Orthorhombic Zr2BC from first principles

Zr2BC was derived from TiB (Cmcm) by replacing 50% of the B by C in an ordered pattern, then replacing Ti by Zr.

r2SCAN: meta-GGA DFT (our DFT code), gave the structure
HSE06: hybrid DFT (our DFT code), relaxed for itself
PBEsol: plane-wave DFT (our DFT code), relaxed for itself

Computing times, on virtual CPUs of a shared AMD EPYC server
Method | k-points | One run
r2SCAN (our DFT code) | 12×11×11 | 60 s on 1 CPU
PBEsol (our DFT code) | 12×11×11 | 42 s on 1 CPU
r2SCAN+SOC (our DFT code) | 12×11×11 | 1.7 min on 1 CPU
HSE06 (our DFT code) | 10×9×9 | 34 s on 4 CPUs
RPA@r2SCAN (VASP) | n/a | not given
One run is the wall time to compute the 4-atom cell from scratch, at fixed geometry with those k-points, plus any analysis of its bands, orbitals and charges, which differs between methods. The RPA's time for a cell covers about twenty starts of its program, on the primitive cell and several k-meshes, which count as one run.

The formation energy's elemental references include diamond-cubic C. HSE06 tends to make a metal's bands too wide and its moments too large, so a GGA is often nearer to measurement. The density of states is a broadened average over interpolated bands, and can be 20% or more from the value at the Fermi level itself.

{"space_group": "Amm2 (No. 38)", "abc_angstrom": [3.117, 3.502, 9.325], "angles": [90, 90, 90], "sites": [["C", "2b", 0.5, 0, 0.5499], ["B", "2a", 0, 0, 0.4513], ["Zr", "2b", 0.5, 0, 0.8572], ["Zr", "2a", 0, 0, 0.1416]]}

At 0 K, r2SCAN finds no imaginary vibration at the zone centre. The RPA's numerical error is about 5 meV per atom in a crystal with a clear gap and 15 in one without, or at times three times that, so it doesn't resolve smaller differences. In RPA@r2SCAN (VASP), at the r2SCAN geometry, this crystal's formation energy from the elements is −0.536 eV/atom.

Property | Method and value
Formation energy (eV/atom) | r2SCAN gives −0.547, HSE06 gives −0.555, PBEsol gives −0.555
Volume per atom (Å³) | r2SCAN gives 12.73, HSE06 gives 12.55, PBEsol gives 12.41
Bulk modulus (GPa) | HSE06 gives 205, PBEsol gives 198
Density of states at E_F (states/eV per atom) | r2SCAN gives 0.38, HSE06 gives 0.26, PBEsol gives 0.47
Shear modulus (GPa) | HSE06 gives 162, PBEsol gives 133
Debye temperature from elasticity (K) | HSE06 gives 689, PBEsol gives 626

It has no band gap in r2SCAN, and the states at the Fermi level are mainly Zr d. It has none in HSE06 either.